Relaxed structures: PbCd5S3Te3

One point defect at a time was put into PbCd5S3Te3: S vacancy (site 2 of 3); Cd vacancy (site 4 of 5); Pb-on-Cd antisite (site 4 of 5). The perfect cell has 36 atoms. Its lattice was held, and the atoms relaxed.

PbCd5S3Te3 (Cm), relaxed in r2SCAN:
{"group": "Cm", "cell": {"a": 15.236, "b": 4.409, "c": 12.659, "beta": 119.56}, "sites": [["Cd", "2a", 0.1451, 0.5, 0.3465], ["Cd", "2a", 0.207, 0.5, 0.8558], ["Cd", "2a", 0.3282, 0, 0.1837], ["Cd", "2a", 0.3416, 0, 0.6328], ["Cd", "2a", 0.4907, 0.5, 0.4944], ["Pb", "2a", 0.4631, 0.5, 0.9705], ["S", "2a", 0.3286, 0.5, 0.0828], ["S", "2a", 0.3327, 0.5, 0.5219], ["S", "2a", 0.4965, 0, 0.3889], ["Te", "2a", 0.023, 0.5, 0.8545], ["Te", "2a", 0.1526, 0, 0.2123], ["Te", "2a", 0.1908, 0, 0.7059]]}

PbCd5S3Te3 (Cm), relaxed in PBEsol:
{"group": "Cm", "cell": {"a": 15.053, "b": 4.36, "c": 12.57, "beta": 119.83}, "sites": [["Cd", "2a", 0.144, 0.5, 0.3448], ["Cd", "2a", 0.209, 0.5, 0.8569], ["Cd", "2a", 0.3275, 0, 0.1842], ["Cd", "2a", 0.342, 0, 0.6332], ["Cd", "2a", 0.4905, 0.5, 0.4947], ["Pb", "2a", 0.46, 0.5, 0.9672], ["S", "2a", 0.3308, 0.5, 0.0847], ["S", "2a", 0.3322, 0.5, 0.5217], ["S", "2a", 0.4968, 0, 0.3898], ["Te", "2a", 0.0245, 0.5, 0.8556], ["Te", "2a", 0.1513, 0, 0.2107], ["Te", "2a", 0.1913, 0, 0.7066]]}

PbCd5S3Te3 (Cm), relaxed in r2SCAN+rVV10:
{"group": "Cm", "cell": {"a": 15.176, "b": 4.386, "c": 12.543, "beta": 119.88}, "sites": [["Cd", "2a", 0.142, 0.5, 0.3444], ["Cd", "2a", 0.2099, 0.5, 0.8583], ["Cd", "2a", 0.3268, 0, 0.1852], ["Cd", "2a", 0.3418, 0, 0.6311], ["Cd", "2a", 0.4913, 0.5, 0.4966], ["Pb", "2a", 0.4599, 0.5, 0.965], ["S", "2a", 0.3315, 0.5, 0.5196], ["S", "2a", 0.3324, 0.5, 0.0871], ["S", "2a", 0.4967, 0, 0.3915], ["Te", "2a", 0.025, 0.5, 0.8543], ["Te", "2a", 0.1498, 0, 0.2095], ["Te", "2a", 0.193, 0, 0.7073]]}

A neutral S vacancy (site 2 of 3) in PbCd5S3Te3 (Cm), 36-atom cell, relaxed in r2SCAN:
35
Lattice="-7.6145 -6.6133 0.2333 -7.6145 6.6133 0.2333 5.904 0 -11.1975" pbc="T T T"
S 2.845 0 -10.277
S -4.829 -2.16 -9.953
S -4.829 2.16 -9.953
Cd 2.176 -2.211 -9.174
Cd 2.176 2.211 -9.174
Te -0.646 -2.12 -8.625
Te -0.646 2.12 -8.625
Cd -4.794 0 -8.364
Te -7.839 0 -8.297
Cd -2.177 0 -7.269
Cd -1.434 -4.432 -7.242
Cd -1.434 4.432 -7.242
S -4.003 -4.488 -6.734
S -4.003 4.488 -6.734
Cd 2.752 0 -5.747
S 0.164 0 -5.476
Cd -4.86 -2.629 -5.255
Cd -4.86 2.629 -5.255
S -7.335 -2.24 -4.994
S -7.335 2.24 -4.994
Cd -0.29 -2.088 -4.097
Cd -0.29 2.088 -4.097
Cd -7.844 0 -3.774
Te -3.008 -2.218 -3.171
Te -3.008 2.218 -3.171
Te -10.619 0 -3.012
Te -6.437 -4.445 -1.468
Cd -3.69 0 -1.518
Te -6.437 4.445 -1.468
Te -6.481 0 -1.344
Cd -11.255 -2.119 -1.23
Cd -11.255 2.119 -1.23
Pb -0.185 0 -0.074
Pb -8.026 -2.27 -0.023
Pb -8.026 2.27 -0.023

A neutral S vacancy (site 2 of 3) in PbCd5S3Te3 (Cm), 36-atom cell, relaxed in PBEsol:
35
Lattice="-7.5221 -6.5399 0.2593 -7.5221 6.5399 0.2593 5.8732 0 -11.114" pbc="T T T"
S 2.861 0 -10.181
S -4.735 -2.128 -9.813
S -4.735 2.128 -9.813
Cd 2.167 -2.184 -9.092
Cd 2.167 2.184 -9.092
Te -0.621 -2.073 -8.532
Te -0.621 2.073 -8.532
Te -7.715 0 -8.211
Cd -4.732 0 -8.234
Cd -1.398 -4.383 -7.187
Cd -1.398 4.383 -7.187
Cd -2.125 0 -7.143
S -3.93 -4.439 -6.655
S -3.93 4.439 -6.655
Cd 2.731 0 -5.703
S 0.16 0 -5.434
Cd -4.765 -2.549 -5.231
Cd -4.765 2.549 -5.231
S -7.227 -2.205 -4.934
S -7.227 2.205 -4.934
Cd -0.258 -2.078 -4.056
Cd -0.258 2.078 -4.056
Cd -7.729 0 -3.706
Te -2.948 -2.197 -3.128
Te -2.948 2.197 -3.128
Te -10.478 0 -2.942
Cd -3.618 0 -1.495
Te -6.334 -4.382 -1.42
Te -6.334 4.382 -1.42
Te -6.39 0 -1.289
Cd -11.084 -2.096 -1.171
Cd -11.084 2.096 -1.171
Pb -0.204 0 -0.105
Pb -7.954 -2.246 -0.005
Pb -7.954 2.246 -0.005

A neutral S vacancy (site 2 of 3) in PbCd5S3Te3 (Cm), 36-atom cell, relaxed in r2SCAN+rVV10:
35
Lattice="-7.5843 -6.5788 0.2426 -7.5843 6.5788 0.2426 5.8982 0 -11.0697" pbc="T T T"
S 2.852 0 -10.103
S -4.795 -2.14 -9.753
S -4.795 2.14 -9.753
Cd 2.133 -2.195 -9.028
Cd 2.133 2.195 -9.028
Te -0.689 -2.085 -8.507
Te -0.689 2.085 -8.507
Te -7.86 0 -8.259
Cd -4.84 0 -8.181
Cd -1.467 -4.424 -7.177
Cd -1.467 4.424 -7.177
Cd -2.189 0 -7.072
S -3.993 -4.454 -6.613
S -3.993 4.454 -6.613
Cd 2.744 0 -5.645
S 0.164 0 -5.407
Cd -4.771 -2.446 -5.281
Cd -4.771 2.446 -5.281
S -7.269 -2.2 -4.98
S -7.269 2.2 -4.98
Cd -0.239 -2.121 -4.066
Cd -0.239 2.121 -4.066
Cd -7.783 0 -3.735
Te -2.951 -2.208 -3.132
Te -2.951 2.208 -3.132
Te -10.541 0 -2.938
Cd -3.619 0 -1.482
Te -6.371 -4.389 -1.431
Te -6.371 4.389 -1.431
Te -6.411 0 -1.315
Cd -11.173 -2.111 -1.169
Cd -11.173 2.111 -1.169
Pb -0.235 0 -0.176
Pb -8.016 -2.241 -0.044
Pb -8.016 2.241 -0.044

A neutral Cd vacancy (site 4 of 5) in PbCd5S3Te3 (Cm), 36-atom cell, relaxed in r2SCAN:
35
Lattice="-7.6145 -6.6133 0.2333 -7.6145 6.6133 0.2333 5.904 0 -11.1975" pbc="T T T"
S 2.394 0 -10.477
S -4.508 -2.235 -10.211
S -4.508 2.235 -10.211
Cd -5.163 0 -8.982
Cd -5.26 -4.414 -8.923
Cd -5.26 4.414 -8.923
Te -0.455 -2.297 -8.4
Te -8.031 0 -8.397
Te -0.455 2.297 -8.4
Cd -1.413 0 -7.012
S -3.965 -4.466 -6.711
Cd -9.009 -2.047 -6.677
S -3.977 0 -6.708
Cd -9.009 2.047 -6.677
S -3.965 4.466 -6.711
Cd 2.791 0 -5.652
Cd -4.748 -2.249 -5.51
Cd -4.748 2.249 -5.51
S 0.27 0 -5.067
S -7.23 -2.223 -4.865
S -7.23 2.223 -4.865
Cd -7.887 -4.366 -3.694
Cd -7.887 4.366 -3.694
Te -3.076 -2.174 -3.185
Te -3.076 2.174 -3.185
Te -10.765 0 -2.934
Te -7.048 0 -2.329
Cd -4.262 0 -1.744
Cd -11.423 -2.199 -1.39
Cd -11.423 2.199 -1.39
Te -6.643 -4.32 -1.142
Te -6.643 4.32 -1.142
Pb -0.578 0 -0.057
Pb -7.732 -1.862 0.141
Pb -7.732 1.862 0.141

A neutral Cd vacancy (site 4 of 5) in PbCd5S3Te3 (Cm), 36-atom cell, relaxed in PBEsol:
35
Lattice="-7.5221 -6.5399 0.2593 -7.5221 6.5399 0.2593 5.8732 0 -11.114" pbc="T T T"
S 2.391 0 -10.398
S -4.4 -2.207 -10.082
S -4.4 2.207 -10.082
Cd -5.088 0 -8.88
Cd -5.16 -4.361 -8.815
Cd -5.16 4.361 -8.815
Te -7.944 0 -8.353
Te -0.408 -2.281 -8.305
Te -0.408 2.281 -8.305
Cd -1.363 0 -6.946
S -3.891 -4.417 -6.612
Cd -8.873 -2.008 -6.602
S -3.904 0 -6.625
Cd -8.873 2.008 -6.602
S -3.891 4.417 -6.612
Cd 2.779 0 -5.593
Cd -4.655 -2.219 -5.428
Cd -4.655 2.219 -5.428
S 0.289 0 -5.002
S -7.121 -2.142 -4.767
S -7.121 2.142 -4.767
Cd -7.758 -4.299 -3.619
Cd -7.758 4.299 -3.619
Te -3.01 -2.141 -3.124
Te -3.01 2.141 -3.124
Te -10.593 0 -2.845
Te -7.004 0 -2.411
Cd -4.256 0 -1.727
Cd -11.273 -2.181 -1.319
Cd -11.273 2.181 -1.319
Te -6.545 -4.236 -1.088
Te -6.545 4.236 -1.088
Pb -0.632 0 -0.156
Pb -7.635 -1.775 0.165
Pb -7.635 1.775 0.165

A neutral Cd vacancy (site 4 of 5) in PbCd5S3Te3 (Cm), 36-atom cell, relaxed in r2SCAN+rVV10:
35
Lattice="-7.5843 -6.5788 0.2426 -7.5843 6.5788 0.2426 5.8982 0 -11.0697" pbc="T T T"
S 2.365 0 -10.355
S -4.45 -2.222 -10.066
S -4.45 2.222 -10.066
Cd -5.168 0 -8.883
Cd -5.243 -4.38 -8.812
Cd -5.243 4.38 -8.812
Te -0.44 -2.301 -8.253
Te -8.038 0 -8.345
Te -0.44 2.301 -8.253
Cd -1.405 0 -6.903
S -3.952 -4.447 -6.61
Cd -8.989 -2.002 -6.577
S -3.961 0 -6.626
Cd -8.989 2.002 -6.577
S -3.952 4.447 -6.61
Cd 2.762 0 -5.58
Cd -4.708 -2.23 -5.437
Cd -4.708 2.23 -5.437
S 0.275 0 -4.967
S -7.183 -2.159 -4.787
S -7.183 2.159 -4.787
Cd -7.816 -4.311 -3.623
Cd -7.816 4.311 -3.623
Te -3.024 -2.158 -3.137
Te -3.024 2.158 -3.137
Te -10.679 0 -2.899
Te -7.026 0 -2.375
Cd -4.267 0 -1.743
Cd -11.356 -2.185 -1.36
Cd -11.356 2.185 -1.36
Te -6.584 -4.269 -1.084
Te -6.584 4.269 -1.084
Pb -0.639 0 -0.158
Pb -7.685 -1.804 0.166
Pb -7.685 1.804 0.166

A neutral Pb-on-Cd antisite (site 4 of 5) in PbCd5S3Te3 (Cm), 36-atom cell, relaxed in r2SCAN:
36
Lattice="-7.6145 -6.6133 0.2333 -7.6145 6.6133 0.2333 5.904 0 -11.1975" pbc="T T T"
S 2.684 0 -10.262
S -4.769 -2.25 -9.869
S -4.769 2.25 -9.869
Cd 2.213 -2.166 -8.987
Cd 2.213 2.166 -8.987
Te -0.643 -2.114 -8.779
Cd -5.308 0 -8.785
Te -0.643 2.114 -8.779
Te -8.148 0 -8.32
Cd -1.462 -4.295 -7.248
Cd -1.462 4.295 -7.248
Cd -1.495 0 -7.118
S -3.943 -4.472 -6.611
S -3.943 4.472 -6.611
S -3.999 0 -6.548
Cd 2.906 0 -5.572
Cd -4.655 -2.268 -5.425
Cd -4.655 2.268 -5.425
S 0.321 0 -5.26
S -7.194 -2.517 -5.202
S -7.194 2.517 -5.202
Pb -8.131 0 -4.264
Cd -7.808 -4.478 -3.742
Cd -7.808 4.478 -3.742
Te -2.938 -2.269 -3.12
Te -2.938 2.269 -3.12
Te -10.866 0 -2.628
Te -6.406 0 -1.828
Cd -3.619 0 -1.579
Te -6.577 -4.332 -1.24
Te -6.577 4.332 -1.24
Cd -11.406 -2.309 -1.085
Cd -11.406 2.309 -1.085
Pb -8.084 -1.975 -0.17
Pb -8.084 1.975 -0.17
Pb -0.456 0 -0.103

A neutral Pb-on-Cd antisite (site 4 of 5) in PbCd5S3Te3 (Cm), 36-atom cell, relaxed in PBEsol:
36
Lattice="-7.5221 -6.5399 0.2593 -7.5221 6.5399 0.2593 5.8732 0 -11.114" pbc="T T T"
S 2.701 0 -10.16
S -4.638 -2.23 -9.735
S -4.638 2.23 -9.735
Cd 2.207 -2.142 -8.898
Cd 2.207 2.142 -8.898
Te -0.61 -2.082 -8.709
Cd -5.212 0 -8.682
Te -0.61 2.082 -8.709
Te -8.024 0 -8.241
Cd -1.435 -4.25 -7.207
Cd -1.435 4.25 -7.207
Cd -1.436 0 -7.038
S -3.872 -4.422 -6.518
S -3.915 0 -6.464
S -3.872 4.422 -6.518
Cd 2.895 0 -5.512
Cd -4.576 -2.233 -5.347
Cd -4.576 2.233 -5.347
S -7.091 -2.486 -5.15
S 0.341 0 -5.184
S -7.091 2.486 -5.15
Pb -8.06 0 -4.236
Cd -7.684 -4.408 -3.668
Cd -7.684 4.408 -3.668
Te -2.876 -2.253 -3.069
Te -2.876 2.253 -3.069
Te -10.728 0 -2.525
Te -6.291 0 -1.854
Cd -3.537 0 -1.545
Te -6.499 -4.242 -1.173
Te -6.499 4.242 -1.173
Cd -11.261 -2.298 -1.007
Cd -11.261 2.298 -1.007
Pb -8.013 -1.883 -0.172
Pb -8.013 1.883 -0.172
Pb -0.478 0 -0.148

A neutral Pb-on-Cd antisite (site 4 of 5) in PbCd5S3Te3 (Cm), 36-atom cell, relaxed in r2SCAN+rVV10:
36
Lattice="-7.5843 -6.5788 0.2426 -7.5843 6.5788 0.2426 5.8982 0 -11.0697" pbc="T T T"
S 2.704 0 -10.102
S -4.685 -2.249 -9.679
S -4.685 2.249 -9.679
Cd 2.194 -2.15 -8.836
Cd 2.194 2.15 -8.836
Te -0.645 -2.085 -8.707
Cd -5.29 0 -8.658
Te -0.645 2.085 -8.707
Te -8.13 0 -8.262
Cd -1.477 -4.266 -7.211
Cd -1.477 4.266 -7.211
Cd -1.501 0 -7.028
S -3.911 -4.454 -6.482
S -3.911 4.454 -6.482
S -3.979 0 -6.429
Cd -4.625 -2.252 -5.318
Cd -4.625 2.252 -5.318
S -7.158 -2.496 -5.176
S 0.336 0 -5.205
S -7.158 2.496 -5.176
Cd -12.257 0 -4.972
Pb -8.149 0 -4.272
Cd -7.747 -4.438 -3.7
Cd -7.747 4.438 -3.7
Te -2.885 -2.264 -3.053
Te -2.885 2.264 -3.053
Te -10.807 0 -2.513
Te -6.358 0 -1.89
Cd -3.595 0 -1.534
Te -6.532 -4.284 -1.203
Te -6.532 4.284 -1.203
Cd -11.347 -2.32 -1
Cd -11.347 2.32 -1
Pb -8.07 -1.925 -0.221
Pb -0.491 0 -0.179
Pb -8.07 1.925 -0.221
